Orthorhombic W3TiS6Te2 from first principles

This crystal was built from W3VS6Te2 (Imm2; itself made from WS2 by substitution) by replacing V by Ti.

Our DFT code relaxed the cell in r2SCAN+D3(BJ), with our DFT code's soft PAW datasets, plane waves to 500 eV, Gaussian smearing of 0.1 eV. A copy was also relaxed with the hybrid HSE06+D3(BJ) (our DFT code) and rVV10 (our DFT code).

Computing times, on virtual CPUs of a shared AMD EPYC server
Method | k-points | One run
r2SCAN+D3(BJ) (our DFT code) | 10×10×10 | 2.2 min on 4 CPUs
r2SCAN+D3(BJ) (VASP) | 10×10×10 | not given
rVV10 (our DFT code) | 10×10×10 | 3 min on 2 CPUs
r2SCAN (our DFT code) | 10×10×10 | 4.2 min on 6 CPUs
HSE06+D3(BJ) (our DFT code) | 10×10×10 | 3.1 min on 16 CPUs
One run is the wall time to compute the 12-atom cell from scratch, at fixed geometry with those k-points, plus any analysis of its bands, orbitals and charges, which differs between methods.

The formation energy's elemental references include the S8 molecule. HSE06+D3(BJ) (our DFT code): In tests on layered crystals, this functional made a layer's own lattice about 1% too small, and put the layers about 3% too close. HSE06+D3(BJ) tends to make a metal's bands too wide and its moments too large, so a GGA is often nearer to measurement. The density of states is a broadened average over interpolated bands, and can be 20% or more from the value at the Fermi level itself.

Formation energy (eV/atom): r2SCAN+D3(BJ) gives −0.839, HSE06+D3(BJ) gives −0.855, rVV10 gives −0.735
Volume per atom (Å³): r2SCAN+D3(BJ) gives 20.09, HSE06+D3(BJ) gives 18.61, rVV10 gives 20.85
Density of states within 0.4 eV of E_F (states/eV per atom): r2SCAN+D3(BJ) gives 0.34, HSE06+D3(BJ) gives 0.17, rVV10 gives 0.41

It has no band gap in r2SCAN+D3(BJ). It has none in HSE06+D3(BJ) either.

The crystal is orthorhombic, Imm2 (No. 44), with a = 3.258 Å, b = 25.986 Å, c = 5.695 Å. Its sites are S 4d (0, 0.0572, 0.671), 4d (0, 0.1933, 0.331), 4d (0, 0.4404, 0.669); Ti 2a (0, 0, 0.318); Te 4d (0, 0.3258, 0.333); W 2b (0, 1/2, 0.347), 4d (0, 0.2503, 0.663).